Relaxed structures: Y2Sb

In Y2Sb, every Sb atom was replaced by P, As, Sn or Pb. Each began in the structure of Y2Sb, and the atoms and the lattice relaxed within its symmetry.

Y2Sb (P4/nmm), relaxed in PBEsol (our DFT code):
{"group": "P4/nmm", "origin": 2, "cell": {"a": 4.414, "c": 8.373}, "sites": [["Sb", "2c", 0.25, 0.25, 0.2786], ["Y", "2a", 0.25, 0.75, 0], ["Y", "2c", 0.25, 0.25, 0.6475]]}

Y2Sb (P4/nmm), relaxed in LDA (VASP):
{"group": "P4/nmm", "origin": 2, "cell": {"a": 4.368, "c": 8.323}, "sites": [["Sb", "2c", 0.25, 0.25, 0.279], ["Y", "2a", 0.25, 0.75, 0], ["Y", "2c", 0.25, 0.25, 0.6473]]}

Y2Sb (P4/nmm), relaxed in rMS-RPBEl (VASP):
{"group": "P4/nmm", "origin": 2, "cell": {"a": 4.497, "c": 8.472}, "sites": [["Sb", "2c", 0.25, 0.25, 0.2783], ["Y", "2a", 0.25, 0.75, 0], ["Y", "2c", 0.25, 0.25, 0.6478]]}

Y2Sb (P4/nmm), relaxed in HSE06 (our DFT code):
{"group": "P4/nmm", "origin": 2, "cell": {"a": 4.477, "c": 8.424}, "sites": [["Sb", "2c", 0.25, 0.25, 0.2786], ["Y", "2a", 0.25, 0.75, 0], ["Y", "2c", 0.25, 0.25, 0.6484]]}

Y2Sb (P4/nmm), relaxed in vdW-DF-cx (SIESTA):
{"group": "P4/nmm", "origin": 2, "cell": {"a": 4.428, "c": 8.416}, "sites": [["Sb", "2c", 0.25, 0.25, 0.2804], ["Y", "2a", 0.25, 0.75, 0], ["Y", "2c", 0.25, 0.25, 0.6486]]}

Y2P (P4/nmm), relaxed in PBEsol (our DFT code):
{"group": "P4/nmm", "origin": 2, "cell": {"a": 4.141, "c": 7.861}, "sites": [["P", "2c", 0.25, 0.25, 0.2763], ["Y", "2a", 0.25, 0.75, 0], ["Y", "2c", 0.25, 0.25, 0.639]]}

Y2P (P4/nmm), relaxed in LDA (VASP):
{"group": "P4/nmm", "origin": 2, "cell": {"a": 4.097, "c": 7.813}, "sites": [["P", "2c", 0.25, 0.25, 0.2768], ["Y", "2a", 0.25, 0.75, 0], ["Y", "2c", 0.25, 0.25, 0.639]]}

Y2P (P4/nmm), relaxed in rMS-RPBEl (VASP):
{"group": "P4/nmm", "origin": 2, "cell": {"a": 4.224, "c": 7.967}, "sites": [["P", "2c", 0.25, 0.25, 0.2764], ["Y", "2a", 0.25, 0.75, 0], ["Y", "2c", 0.25, 0.25, 0.6395]]}

Y2P (P4/nmm), relaxed in HSE06 (our DFT code):
{"group": "P4/nmm", "origin": 2, "cell": {"a": 4.202, "c": 7.91}, "sites": [["P", "2c", 0.25, 0.25, 0.2755], ["Y", "2a", 0.25, 0.75, 0], ["Y", "2c", 0.25, 0.25, 0.6397]]}

Y2P (P4/nmm), relaxed in vdW-DF-cx (SIESTA):
{"group": "P4/nmm", "origin": 2, "cell": {"a": 4.155, "c": 7.898}, "sites": [["P", "2c", 0.25, 0.25, 0.277], ["Y", "2a", 0.25, 0.75, 0], ["Y", "2c", 0.25, 0.25, 0.6392]]}

Y2As (P4/nmm), relaxed in r2SCAN (our DFT code):
{"group": "P4/nmm", "origin": 2, "cell": {"a": 4.278, "c": 8.117}, "sites": [["As", "2c", 0.25, 0.25, 0.2784], ["Y", "2a", 0.25, 0.75, 0], ["Y", "2c", 0.25, 0.25, 0.6419]]}

Y2As (P4/nmm), relaxed in PBEsol (our DFT code):
{"group": "P4/nmm", "origin": 2, "cell": {"a": 4.219, "c": 8.04}, "sites": [["As", "2c", 0.25, 0.25, 0.2777], ["Y", "2a", 0.25, 0.75, 0], ["Y", "2c", 0.25, 0.25, 0.6413]]}

Y2As (P4/nmm), relaxed in LDA (VASP):
{"group": "P4/nmm", "origin": 2, "cell": {"a": 4.171, "c": 7.987}, "sites": [["As", "2c", 0.25, 0.25, 0.2782], ["Y", "2a", 0.25, 0.75, 0], ["Y", "2c", 0.25, 0.25, 0.6412]]}

Y2As (P4/nmm), relaxed in rMS-RPBEl (VASP):
{"group": "P4/nmm", "origin": 2, "cell": {"a": 4.303, "c": 8.142}, "sites": [["As", "2c", 0.25, 0.25, 0.2775], ["Y", "2a", 0.25, 0.75, 0], ["Y", "2c", 0.25, 0.25, 0.6418]]}

Y2As (P4/nmm), relaxed in HSE06 (our DFT code):
{"group": "P4/nmm", "origin": 2, "cell": {"a": 4.281, "c": 8.088}, "sites": [["As", "2c", 0.25, 0.25, 0.277], ["Y", "2a", 0.25, 0.75, 0], ["Y", "2c", 0.25, 0.25, 0.6421]]}

Y2Sn (P4/nmm), relaxed in r2SCAN (our DFT code):
{"group": "P4/nmm", "origin": 2, "cell": {"a": 4.555, "c": 8.44}, "sites": [["Sn", "2c", 0.25, 0.25, 0.2774], ["Y", "2a", 0.25, 0.75, 0], ["Y", "2c", 0.25, 0.25, 0.6524]]}

Y2Sn (P4/nmm), relaxed in PBEsol (our DFT code):
{"group": "P4/nmm", "origin": 2, "cell": {"a": 4.473, "c": 8.37}, "sites": [["Sn", "2c", 0.25, 0.25, 0.2787], ["Y", "2a", 0.25, 0.75, 0], ["Y", "2c", 0.25, 0.25, 0.6517]]}

Y2Sn (P4/nmm), relaxed in LDA (VASP):
{"group": "P4/nmm", "origin": 2, "cell": {"a": 4.422, "c": 8.322}, "sites": [["Sn", "2c", 0.25, 0.25, 0.2801], ["Y", "2a", 0.25, 0.75, 0], ["Y", "2c", 0.25, 0.25, 0.6523]]}

Y2Sn (P4/nmm), relaxed in rMS-RPBEl (VASP):
{"group": "P4/nmm", "origin": 2, "cell": {"a": 4.566, "c": 8.455}, "sites": [["Sn", "2c", 0.25, 0.25, 0.2762], ["Y", "2a", 0.25, 0.75, 0], ["Y", "2c", 0.25, 0.25, 0.6509]]}

Y2Sn (P4/nmm), relaxed in HSE06 (our DFT code):
{"group": "P4/nmm", "origin": 2, "cell": {"a": 4.561, "c": 8.42}, "sites": [["Sn", "2c", 0.25, 0.25, 0.2767], ["Y", "2a", 0.25, 0.75, 0], ["Y", "2c", 0.25, 0.25, 0.6528]]}

Y2Pb (P4/nmm), relaxed in r2SCAN (our DFT code):
{"group": "P4/nmm", "origin": 2, "cell": {"a": 4.58, "c": 8.522}, "sites": [["Pb", "2c", 0.25, 0.25, 0.2816], ["Y", "2a", 0.25, 0.75, 0], ["Y", "2c", 0.25, 0.25, 0.6555]]}

Y2Pb (P4/nmm), relaxed in PBEsol (our DFT code):
{"group": "P4/nmm", "origin": 2, "cell": {"a": 4.506, "c": 8.458}, "sites": [["Pb", "2c", 0.25, 0.25, 0.2828], ["Y", "2a", 0.25, 0.75, 0], ["Y", "2c", 0.25, 0.25, 0.6552]]}

Y2Pb (P4/nmm), relaxed in LDA (VASP):
{"group": "P4/nmm", "origin": 2, "cell": {"a": 4.457, "c": 8.407}, "sites": [["Pb", "2c", 0.25, 0.25, 0.2842], ["Y", "2a", 0.25, 0.75, 0], ["Y", "2c", 0.25, 0.25, 0.6558]]}

Y2Pb (P4/nmm), relaxed in rMS-RPBEl (VASP):
{"group": "P4/nmm", "origin": 2, "cell": {"a": 4.602, "c": 8.552}, "sites": [["Pb", "2c", 0.25, 0.25, 0.2807], ["Y", "2a", 0.25, 0.75, 0], ["Y", "2c", 0.25, 0.25, 0.6545]]}

Y2Pb (P4/nmm), relaxed in HSE06 (our DFT code):
{"group": "P4/nmm", "origin": 2, "cell": {"a": 4.591, "c": 8.493}, "sites": [["Pb", "2c", 0.25, 0.25, 0.2805], ["Y", "2a", 0.25, 0.75, 0], ["Y", "2c", 0.25, 0.25, 0.6555]]}

Y2Pb (P4/nmm), held on the lattice of Y2Sb, relaxed in r2SCAN (our DFT code):
{"group": "P4/nmm", "origin": 2, "cell": {"a": 4.482, "c": 8.451}, "sites": [["Pb", "2c", 0.25, 0.25, 0.2828], ["Y", "2a", 0.25, 0.75, 0], ["Y", "2c", 0.25, 0.25, 0.6544]]}

Y2Pb (P4/nmm), held on the lattice of Y2Sb, relaxed in PBEsol (our DFT code):
{"group": "P4/nmm", "origin": 2, "cell": {"a": 4.414, "c": 8.373}, "sites": [["Pb", "2c", 0.25, 0.25, 0.2837], ["Y", "2a", 0.25, 0.75, 0], ["Y", "2c", 0.25, 0.25, 0.6539]]}

Y2Pb (P4/nmm), held on the lattice of Y2Sb, relaxed in LDA (VASP):
{"group": "P4/nmm", "origin": 2, "cell": {"a": 4.368, "c": 8.324}, "sites": [["Pb", "2c", 0.25, 0.25, 0.2849], ["Y", "2a", 0.25, 0.75, 0], ["Y", "2c", 0.25, 0.25, 0.6543]]}

Y2Pb (P4/nmm), held on the lattice of Y2Sb, relaxed in rMS-RPBEl (VASP):
{"group": "P4/nmm", "origin": 2, "cell": {"a": 4.497, "c": 8.472}, "sites": [["Pb", "2c", 0.25, 0.25, 0.282], ["Y", "2a", 0.25, 0.75, 0], ["Y", "2c", 0.25, 0.25, 0.6533]]}

Y2Pb (P4/nmm), held on the lattice of Y2Sb, relaxed in HSE06 (our DFT code):
{"group": "P4/nmm", "origin": 2, "cell": {"a": 4.477, "c": 8.424}, "sites": [["Pb", "2c", 0.25, 0.25, 0.2822], ["Y", "2a", 0.25, 0.75, 0], ["Y", "2c", 0.25, 0.25, 0.6546]]}
